Relaxed structures: MgPbSSe

In MgPbSSe, a fraction x of the Pb atoms was replaced by Sn. Every composition used one cell of 12 atoms with 3 of these sites, and the atoms and the lattice relaxed.

MgPbSSe (Cm), relaxed in PBE (VASP):
{"group": "Cm", "cell": {"a": 6.99, "b": 4.036, "c": 7.156, "beta": 109.0}, "sites": [["Mg", "2a", 0.0051, 0.5, 0.5154], ["Pb", "2a", 0.4983, 0.5, 0.9947], ["S", "2a", 0.2359, 0, 0.7079], ["Se", "2a", 0.2607, 0.5, 0.282]]}

MgSnSSe (Cm), relaxed in PBE (VASP):
{"group": "Cm", "cell": {"a": 6.935, "b": 4.003, "c": 7.059, "beta": 109.13}, "sites": [["Mg", "2a", 0.4937, 0, 0.4811], ["S", "2a", 0.2628, 0.5, 0.2883], ["Se", "2a", 0.242, 0, 0.7263], ["Sn", "2a", 0.0015, 0, 0.0043]]}
